Relaxed structures: Cd2Hg3STe4

One point defect at a time was put into Cd2Hg3STe4: Cd vacancy (next to 3 S and 1 Te); Te vacancy (site 4 of 4); Cd-on-Hg antisite (site 2 of 3). The perfect cell has 30 atoms. Its lattice was held, and the atoms relaxed.

Cd2Hg3STe4 (Cm), relaxed in r2SCAN+D3(BJ)-ATM:
{"group": "Cm", "cell": {"a": 7.848, "b": 4.531, "c": 18.653, "beta": 98.06}, "sites": [["Cd", "2a", 0.1948, 0, 0.5839], ["Cd", "2a", 0.3055, 0.5, 0.4156], ["Hg", "2a", 0.0004, 0, 0.0005], ["Hg", "2a", 0.0973, 0.5, 0.7925], ["Hg", "2a", 0.4025, 0, 0.2086], ["S", "2a", 0.3512, 0.5, 0.5529], ["Te", "2a", 0.0506, 0, 0.1527], ["Te", "2a", 0.1484, 0.5, 0.9448], ["Te", "2a", 0.2456, 0, 0.7375], ["Te", "2a", 0.4539, 0, 0.361]]}

Cd2Hg3STe4 (Cm), relaxed in HSE06:
{"group": "Cm", "cell": {"a": 7.884, "b": 4.552, "c": 18.682, "beta": 98.09}, "sites": [["Cd", "2a", 0.1956, 0, 0.5865], ["Cd", "2a", 0.3047, 0.5, 0.4137], ["Hg", "2a", 0.0977, 0.5, 0.7938], ["Hg", "2a", 0.402, 0, 0.2065], ["Hg", "2a", 0.5, 0.5, 0.0001], ["S", "2a", 0.3507, 0.5, 0.5518], ["Te", "2a", 0.0509, 0, 0.1528], ["Te", "2a", 0.1486, 0.5, 0.946], ["Te", "2a", 0.2463, 0, 0.7393], ["Te", "2a", 0.4534, 0, 0.3595]]}

Cd2Hg3STe4 (Cm), relaxed in HISS:
{"group": "Cm", "cell": {"a": 7.833, "b": 4.522, "c": 18.588, "beta": 98.07}, "sites": [["Cd", "2a", 0.1953, 0, 0.5864], ["Cd", "2a", 0.3044, 0.5, 0.4134], ["Hg", "2a", 0.0001, 0, 0.9999], ["Hg", "2a", 0.098, 0.5, 0.7937], ["Hg", "2a", 0.4022, 0, 0.206], ["S", "2a", 0.1493, 0, 0.4483], ["Te", "2a", 0.0467, 0.5, 0.6407], ["Te", "2a", 0.2536, 0.5, 0.2605], ["Te", "2a", 0.3513, 0, 0.0539], ["Te", "2a", 0.4491, 0.5, 0.8473]]}

A neutral Cd vacancy (next to 3 S and 1 Te) in Cd2Hg3STe4 (Cm), 30-atom cell, relaxed in r2SCAN:
29
Lattice="6.8286 3.9424 0 0 7.8849 0 0 -2.6283 18.5541" pbc="T T T"
Hg 0 0.014 0.032
Hg 2.286 3.938 0
Hg 4.542 7.88 0
Te 4.561 2.621 1.057
Te 0 2.652 1.057
Te 2.268 6.563 1.057
Hg 4.679 2.554 3.955
Hg 0 2.771 3.957
Hg 2.15 6.497 3.956
Te 2.276 1.315 4.795
Te 4.552 5.257 4.795
Te 0 5.258 5.191
Cd 2.278 1.311 7.781
Cd 4.551 5.254 7.781
S 0 0.272 8.262
S 2.508 3.806 8.258
S 4.32 7.748 8.258
Cd 0 -0.01 10.707
Cd 2.265 3.943 10.703
Cd 4.564 7.885 10.703
Te 0 2.638 11.841
Te 4.56 2.622 11.83
Te 2.269 6.564 11.83
Hg 0 2.642 14.633
Hg 4.565 2.623 14.617
Hg 2.264 6.566 14.617
Te 2.281 1.314 15.716
Te 0 5.263 15.743
Te 4.548 5.257 15.716

A neutral Cd vacancy (next to 3 S and 1 Te) in Cd2Hg3STe4 (Cm), 30-atom cell, relaxed in PBEsol (doubtful: it relaxed to a cell whose proportions differ from the given one's by over 8%):
29
Lattice="6.7641 3.9051 -0.0001 -0.0001 7.8104 0.0001 -0.0002 -2.6033 18.3776" pbc="T T T"
Hg 0 0.017 0.032
Hg 2.267 3.899 0.008
Hg 4.498 7.804 0.008
Te 0 2.627 1.06
Te 4.521 2.596 1.059
Te 2.244 6.501 1.059
Hg 4.633 2.531 3.921
Hg -0.001 2.748 3.924
Hg 2.13 6.437 3.921
Te 2.254 1.303 4.76
Te 4.509 5.208 4.76
Te 0 5.211 5.169
Cd 2.255 1.296 7.708
Cd 4.507 5.201 7.708
S -0.001 0.241 8.159
S 2.462 3.78 8.156
S 4.301 7.685 8.156
Cd 0 0 10.596
Cd 2.251 3.9 10.592
Cd 4.513 7.805 10.592
Te 0 2.616 11.721
Te 4.52 2.594 11.707
Te 2.244 6.5 11.707
Hg 0 2.616 14.497
Hg 4.52 2.601 14.479
Hg 2.245 6.507 14.479
Te 2.26 1.303 15.569
Te 0 5.215 15.592
Te 4.504 5.208 15.569

A neutral Cd vacancy (next to 3 S and 1 Te) in Cd2Hg3STe4 (Cm), 30-atom cell, relaxed in r2SCAN+D3(BJ)-ATM:
29
Lattice="6.7969 3.9242 0 0 7.8484 0 0 -2.6161 18.4683" pbc="T T T"
Hg 0 0.019 0.036
Hg 2.28 3.918 0.007
Hg 4.517 7.842 0.007
Te 0 2.645 1.07
Te 4.544 2.607 1.07
Te 2.253 6.531 1.07
Hg 4.679 2.531 3.957
Hg 0 2.783 3.958
Hg 2.118 6.455 3.957
Te 2.266 1.309 4.765
Te 4.531 5.233 4.765
Te 0 5.234 5.247
Cd 2.267 1.304 7.729
Cd 4.53 5.228 7.729
S 0 0.24 8.195
S 2.471 3.802 8.192
S 4.326 7.726 8.192
Cd 0 -0.016 10.641
Cd 2.246 3.927 10.637
Cd 4.551 7.851 10.637
Te 0 2.619 11.78
Te 4.533 2.612 11.764
Te 2.264 6.536 11.764
Hg 4.543 2.612 14.542
Hg 2.254 6.536 14.542
Hg 0 2.629 14.565
Te 2.272 1.308 15.649
Te 4.525 5.232 15.649
Te 0 5.24 15.673

A neutral Cd vacancy (next to 3 S and 1 Te) in Cd2Hg3STe4 (Cm), 30-atom cell, relaxed in HSE06:
29
Lattice="6.8279 3.9421 0 0 7.8841 0 0 -2.628 18.4962" pbc="T T T"
Hg 0 0.016 0.027
Te 4.561 2.621 1.044
Te 0 2.651 1.038
Te 2.267 6.563 1.044
Hg 4.67 2.539 3.923
Hg 0 2.748 3.914
Hg 2.158 6.481 3.923
Te 2.274 1.308 4.775
Te 4.554 5.25 4.775
Te 0 5.245 5.149
Cd 2.278 1.321 7.764
Cd 4.55 5.263 7.764
S 0 0.294 8.242
S 2.519 3.809 8.239
S 4.309 7.751 8.239
Cd 0 -0.012 10.678
Cd 2.272 3.936 10.679
Cd 4.556 7.878 10.679
Te 0 2.648 11.819
Te 4.566 2.622 11.813
Te 2.262 6.564 11.813
Hg 0 2.644 14.597
Hg 4.565 2.628 14.586
Hg 2.263 6.57 14.586
Te 2.28 1.317 15.668
Te 0 5.263 15.696
Te 4.548 5.259 15.668
Hg 2.289 1.315 18.492
Hg 4.539 5.257 18.492

A neutral Te vacancy (site 4 of 4) in Cd2Hg3STe4 (Cm), 30-atom cell, relaxed in r2SCAN:
29
Lattice="6.8286 3.9424 0 0 7.8849 0 0 -2.6283 18.5541" pbc="T T T"
Te 4.715 10.252 0.828
Te 6.655 6.878 0.855
Hg 2.557 6.337 1.208
Hg 0.344 2.617 3.538
Hg 4.732 2.925 3.518
Hg 2.369 6.602 4.381
Te 2.522 1.458 4.807
Te 0.016 5.262 4.762
Te 4.813 5.368 4.833
Cd 0.059 5.294 7.628
Cd 2.339 1.385 7.676
Cd 4.637 5.272 7.7
S 0.09 0.043 8.274
S 2.338 3.997 8.285
S 4.621 7.922 8.265
Cd 0.074 0.081 10.845
Cd 4.644 7.901 10.832
Cd 2.3 3.986 10.861
Te 4.614 2.677 11.796
Te 2.345 6.623 11.842
Te 0.053 2.67 11.937
Hg 4.737 2.889 14.611
Hg 2.562 6.664 14.676
Hg 6.685 6.518 14.85
Te 2.371 1.444 15.616
Te 0.113 5.329 15.593
Te 4.533 5.261 16.031
Hg 2.357 0.757 18.324
Hg 6.299 1.747 18.277

A neutral Te vacancy (site 4 of 4) in Cd2Hg3STe4 (Cm), 30-atom cell, relaxed in PBEsol (doubtful: it relaxed to a cell whose proportions differ from the given one's by over 8%):
29
Lattice="6.7641 3.9051 -0.0001 -0.0001 7.8104 0.0001 -0.0002 -2.6033 18.3776" pbc="T T T"
Te 6.501 6.874 0.813
Te 4.653 10.106 0.775
Hg 2.937 5.979 1.352
Hg 0.202 2.624 3.513
Hg 4.643 2.778 3.488
Hg 2.364 6.537 4.28
Te 2.421 1.443 4.719
Te 0.013 5.215 4.725
Te 4.745 5.241 4.781
Cd 2.328 1.377 7.577
Cd 4.598 5.24 7.634
Cd 0.069 5.261 7.568
S 0.096 0.055 8.191
S 2.325 3.967 8.192
S 4.581 7.862 8.173
Cd 0.085 0.084 10.733
Cd 2.301 3.978 10.734
Cd 4.584 7.864 10.714
Te 4.576 2.678 11.708
Te 0.058 2.672 11.787
Te 2.332 6.579 11.758
Hg 4.648 2.874 14.505
Hg 6.647 6.501 14.625
Hg 2.518 6.603 14.575
Te 0.106 5.305 15.444
Te 2.34 1.453 15.482
Te 4.544 5.263 15.895
Hg 6.163 1.759 18.112
Hg 2.297 0.798 18.202

A neutral Te vacancy (site 4 of 4) in Cd2Hg3STe4 (Cm), 30-atom cell, relaxed in r2SCAN+D3(BJ)-ATM:
29
Lattice="6.7969 3.9242 0 0 7.8484 0 0 -2.6161 18.4683" pbc="T T T"
Te 6.609 6.845 0.842
Te 4.692 10.176 0.819
Hg 2.464 6.393 1.148
Hg 0.36 2.609 3.512
Hg 4.727 2.919 3.495
Hg 2.364 6.579 4.336
Te 0.022 5.237 4.736
Te 2.525 1.459 4.784
Te 4.801 5.352 4.804
Cd 2.325 1.374 7.642
Cd 0.058 5.269 7.594
Cd 4.609 5.245 7.662
S 0.087 0.04 8.231
S 2.324 3.976 8.245
S 4.599 7.884 8.221
Cd 0.07 0.078 10.795
Cd 2.285 3.961 10.815
Cd 4.622 7.86 10.781
Te 4.591 2.66 11.75
Te 2.333 6.587 11.793
Te 0.048 2.652 11.895
Hg 4.72 2.878 14.556
Hg 2.564 6.625 14.614
Hg 6.648 6.478 14.799
Te 2.366 1.438 15.542
Te 0.124 5.297 15.521
Te 4.511 5.23 16
Hg 2.347 0.763 18.247
Hg 6.299 1.71 18.209

A neutral Te vacancy (site 4 of 4) in Cd2Hg3STe4 (Cm), 30-atom cell, relaxed in HSE06:
29
Lattice="6.8279 3.9421 0 0 7.8841 0 0 -2.628 18.4962" pbc="T T T"
Te 6.703 6.887 0.843
Te 4.755 10.265 0.827
Hg 2.618 6.589 1.083
Hg 4.698 2.832 3.541
Hg 0.251 2.635 3.552
Hg 2.376 6.616 4.365
Te 2.47 1.462 4.778
Te 0.03 5.268 4.755
Te 4.784 5.33 4.79
Cd 0.067 5.298 7.619
Cd 2.358 1.397 7.652
Cd 4.664 5.286 7.663
S 4.634 7.929 8.249
S 0.104 0.052 8.256
S 2.357 4.004 8.256
Cd 0.072 0.074 10.829
Cd 2.317 3.984 10.829
Cd 4.643 7.909 10.819
Te 4.616 2.676 11.784
Te 2.348 6.616 11.807
Te 0.063 2.672 11.896
Hg 4.655 2.843 14.608
Hg 2.501 6.581 14.638
Hg 6.7 6.509 14.788
Te 0.076 5.311 15.55
Te 2.351 1.382 15.56
Te 4.545 5.259 15.953
Hg 6.331 1.762 18.244
Hg 2.401 0.716 18.266

A neutral Te vacancy (site 4 of 4) in Cd2Hg3STe4 (Cm), 30-atom cell, relaxed in HISS:
29
Lattice="6.7833 3.9163 0 0 7.8327 0 0 -2.6109 18.4037" pbc="T T T"
Te 6.651 6.835 0.844
Te 4.708 10.205 0.825
Hg 2.639 6.506 1.09
Hg 0.227 2.623 3.544
Hg 4.663 2.788 3.53
Hg 2.371 6.572 4.295
Te 2.441 1.446 4.745
Te 0.039 5.236 4.728
Te 4.747 5.28 4.762
Cd 2.346 1.385 7.607
Cd 0.07 5.266 7.58
Cd 4.632 5.253 7.622
S 0.104 0.052 8.214
S 2.343 3.977 8.213
S 4.605 7.878 8.206
Cd 0.075 0.073 10.774
Cd 2.302 3.96 10.773
Cd 4.611 7.861 10.764
Te 4.587 2.662 11.729
Te 0.062 2.656 11.835
Te 2.334 6.575 11.755
Hg 4.618 2.829 14.536
Hg 2.48 6.541 14.572
Hg 6.667 6.478 14.71
Te 2.336 1.378 15.491
Te 0.073 5.284 15.477
Te 4.523 5.233 15.868
Hg 2.374 0.747 18.19
Hg 6.295 1.742 18.159

A neutral Cd-on-Hg antisite (site 2 of 3) in Cd2Hg3STe4 (Cm), 30-atom cell, relaxed in r2SCAN:
30
Lattice="6.8286 3.9424 0 0 7.8849 0 0 -2.6283 18.5541" pbc="T T T"
Te 4.553 2.628 1.022
Te 2.276 6.57 1.023
Te 6.828 6.571 1.022
Hg 0 2.63 3.848
Hg 4.552 2.63 3.848
Hg 2.276 6.572 3.85
Te 2.276 1.316 4.867
Te 0 5.258 4.867
Te 4.553 5.258 4.867
Cd 2.276 1.313 7.717
Cd 4.553 5.255 7.717
Cd 6.828 9.197 7.717
S 0.001 -0.002 8.302
S 2.276 3.942 8.302
S 4.551 7.883 8.302
Cd 0.003 -0.004 10.846
Cd 2.276 3.944 10.846
Cd 4.549 7.881 10.846
Te 0 2.626 11.855
Te 4.552 2.626 11.855
Te 2.276 6.569 11.869
Hg 0 2.631 14.684
Hg 4.552 2.631 14.684
Cd 2.276 6.573 14.692
Te 2.276 1.313 15.718
Te 0.003 5.261 15.717
Te 4.549 5.261 15.717
Hg 2.276 1.314 18.544
Hg 0 5.256 18.543
Hg 4.552 5.256 18.543

A neutral Cd-on-Hg antisite (site 2 of 3) in Cd2Hg3STe4 (Cm), 30-atom cell, relaxed in PBEsol (doubtful: it relaxed to a cell whose proportions differ from the given one's by over 8%):
30
Lattice="6.7641 3.9051 -0.0001 -0.0001 7.8104 0.0001 -0.0002 -2.6033 18.3776" pbc="T T T"
Te 4.511 2.604 1.014
Te 2.255 6.507 1.015
Te 6.763 6.509 1.014
Hg 0 2.606 3.813
Hg 4.51 2.606 3.813
Hg 2.255 6.511 3.814
Te 2.255 1.304 4.823
Te 0 5.209 4.823
Te 4.51 5.209 4.823
Cd 2.254 1.301 7.646
Cd 4.509 5.205 7.647
Cd 6.763 9.111 7.647
S 0 -0.002 8.217
S 2.254 3.905 8.217
S 4.508 7.809 8.217
Cd 0.002 -0.005 10.74
Cd 2.254 3.905 10.74
Cd 4.506 7.806 10.74
Te -0.001 2.601 11.744
Te 4.509 2.601 11.744
Te 2.254 6.506 11.755
Hg 0 2.606 14.545
Hg 4.509 2.606 14.545
Cd 2.255 6.511 14.549
Te 2.255 1.299 15.569
Te 0.004 5.212 15.568
Te 4.505 5.212 15.568
Hg 2.255 1.301 18.368
Hg 0.001 5.207 18.367
Hg 4.509 5.207 18.366

A neutral Cd-on-Hg antisite (site 2 of 3) in Cd2Hg3STe4 (Cm), 30-atom cell, relaxed in r2SCAN+D3(BJ)-ATM:
30
Lattice="6.7969 3.9242 0 0 7.8484 0 0 -2.6161 18.4683" pbc="T T T"
Te 4.532 2.616 1.019
Te 2.266 6.54 1.02
Te 6.796 6.54 1.019
Hg 0 2.618 3.832
Hg 4.531 2.618 3.832
Hg 2.266 6.542 3.834
Te 2.266 1.31 4.849
Te -0.001 5.234 4.849
Te 4.532 5.234 4.849
Cd 2.266 1.307 7.687
Cd -0.001 5.23 7.687
Cd 4.532 5.23 7.687
S 0.001 -0.002 8.257
S 2.266 3.924 8.257
S 4.53 7.846 8.257
Cd 0.004 -0.004 10.793
Cd 2.266 3.926 10.793
Cd 4.528 7.844 10.793
Te 0 2.614 11.798
Te 4.531 2.614 11.798
Te 2.266 6.538 11.813
Hg 0 2.619 14.614
Hg 4.531 2.619 14.614
Cd 2.266 6.543 14.622
Te 2.266 1.306 15.645
Te 0.004 5.237 15.644
Te 4.528 5.237 15.644
Hg 2.266 1.308 18.458
Hg 0 5.231 18.457
Hg 4.531 5.231 18.457

A neutral Cd-on-Hg antisite (site 2 of 3) in Cd2Hg3STe4 (Cm), 30-atom cell, relaxed in HSE06:
30
Lattice="6.8279 3.9421 0 0 7.8841 0 0 -2.628 18.4962" pbc="T T T"
Hg 0 0 0.002
Hg 2.276 3.942 0.001
Hg 4.552 7.884 0.002
Te 0 2.628 1
Te 4.552 2.628 1
Te 2.276 6.569 0.999
Hg 0 2.629 3.815
Hg 4.552 2.629 3.815
Hg 2.276 6.571 3.814
Te 2.276 1.314 4.821
Te 0 5.257 4.822
Te 4.552 5.257 4.822
Cd 2.276 1.315 7.647
Cd 0 5.256 7.647
Cd 4.552 5.256 7.647
S -0.001 0 8.288
S 2.276 3.942 8.288
S 4.552 7.884 8.288
Cd 2.276 3.94 10.84
Cd 6.827 3.942 10.841
Cd 4.553 7.884 10.841
Te 0 2.627 11.848
Te 4.552 2.627 11.848
Te 2.276 6.569 11.842
Hg 0 2.628 14.681
Hg 4.552 2.628 14.681
Cd 2.276 6.57 14.669
Te 2.276 1.31 15.672
Te 0.003 5.258 15.673
Te 4.549 5.258 15.673

A neutral Cd-on-Hg antisite (site 2 of 3) in Cd2Hg3STe4 (Cm), 30-atom cell, relaxed in HISS:
30
Lattice="6.7833 3.9163 0 0 7.8327 0 0 -2.6109 18.4037" pbc="T T T"
Hg 2.261 3.918 0.002
Hg 6.782 3.916 0.002
Hg 4.524 7.832 0.002
Te 0.001 2.611 0.995
Te 4.522 2.611 0.995
Te 2.261 6.528 0.995
Hg 0 2.612 3.795
Hg 4.522 2.612 3.795
Hg 2.261 6.528 3.795
Te 2.261 1.306 4.795
Te 0 5.222 4.795
Te 4.522 5.222 4.795
Cd 2.261 1.306 7.611
Cd 0 5.222 7.611
Cd 4.522 5.222 7.611
S 2.261 3.915 8.246
S 6.782 3.917 8.246
S 4.523 7.833 8.246
Cd 2.261 3.913 10.784
Cd 6.78 3.918 10.783
Cd 4.525 7.834 10.783
Te 0 2.61 11.792
Te 4.522 2.61 11.792
Te 2.261 6.527 11.779
Hg 0 2.61 14.61
Hg 4.522 2.61 14.61
Cd 2.261 6.527 14.591
Te 2.261 1.301 15.597
Te 0.003 5.222 15.597
Te 4.52 5.222 15.597
